Relaxed structures: LaLuO3

One point defect at a time was put into LaLuO3: O vacancy (4-fold site); Lu vacancy. The perfect cell has 30 atoms. Its lattice was held, and the atoms relaxed.

LaLuO3 (P63/mmc), relaxed in r2SCAN (VASP):
{"group": "P6_3/mmc", "cell": {"a": 3.811, "c": 12.869}, "sites": [["La", "2a", 0, 0, 0], ["Lu", "2c", "1/3", "2/3", 0.25], ["O", "2b", 0, 0, 0.25], ["O", "4f", "1/3", "2/3", 0.0816]]}

A neutral O vacancy (4-fold site) in LaLuO3 (P63/mmc), 30-atom cell, relaxed in r2SCAN (VASP):
{"group": "P31m", "cell": {"a": 6.6, "c": 12.869}, "sites": [["La", "3c", 0, 0.3341, 0.9966], ["La", "3c", 0, 0.3423, 0.4961], ["Lu", "1a", 0, 0, 0.7516], ["Lu", "2b", "1/3", "2/3", 0.7489], ["Lu", "3c", 0, 0.6681, 0.2489], ["O", "1a", 0, 0, 0.9192], ["O", "2b", "1/3", "2/3", 0.5791], ["O", "2b", "1/3", "2/3", 0.9181], ["O", "3c", 0, 0.3328, 0.7554], ["O", "3c", 0, 0.3358, 0.2541], ["O", "3c", 0, 0.6674, 0.0818], ["O", "3c", 0, 0.673, 0.4191]]}

A neutral O vacancy (4-fold site) in LaLuO3 (P63/mmc), 30-atom cell, relaxed in PBEsol (VASP):
{"group": "P31m", "cell": {"a": 6.559, "c": 12.747}, "sites": [["La", "3c", 0, 0.3341, 0.9965], ["La", "3c", 0, 0.3433, 0.4957], ["Lu", "1a", 0, 0, 0.7514], ["Lu", "2b", "1/3", "2/3", 0.7486], ["Lu", "3c", 0, 0.6692, 0.2493], ["O", "1a", 0, 0, 0.9194], ["O", "2b", "1/3", "2/3", 0.5779], ["O", "2b", "1/3", "2/3", 0.9186], ["O", "3c", 0, 0.3323, 0.7544], ["O", "3c", 0, 0.3369, 0.2552], ["O", "3c", 0, 0.6675, 0.0814], ["O", "3c", 0, 0.6736, 0.4204]]}

A neutral Lu vacancy in LaLuO3 (P63/mmc), 30-atom cell, spin-polarized, relaxed in r2SCAN (VASP):
{"group": "P-62m", "cell": {"a": 6.6, "c": 12.869}, "sites": [["La", "6i", 0, 0.3393, 0.2545], ["Lu", "2d", "1/3", "2/3", 0.5], ["Lu", "3f", 0, 0.6678, 0], ["O", "2e", 0, 0, 0.3304], ["O", "3f", 0, 0.3356, 0], ["O", "3g", 0, 0.3688, 0.5], ["O", "4h", "1/3", "2/3", 0.3294], ["O", "6i", 0, 0.671, 0.1698]]}

A neutral Lu vacancy in LaLuO3 (P63/mmc), 30-atom cell, spin-polarized, relaxed in PBEsol (VASP):
{"group": "P-62m", "cell": {"a": 6.559, "c": 12.747}, "sites": [["La", "6i", 0, 0.3295, 0.2551], ["Lu", "2d", "1/3", "2/3", 0.5], ["Lu", "3f", 0, 0.6656, 0], ["O", "2e", 0, 0, 0.3181], ["O", "3f", 0, 0.3304, 0], ["O", "3g", 0, 0.3717, 0.5], ["O", "4h", "1/3", "2/3", 0.3306], ["O", "6i", 0, 0.6616, 0.1689]]}
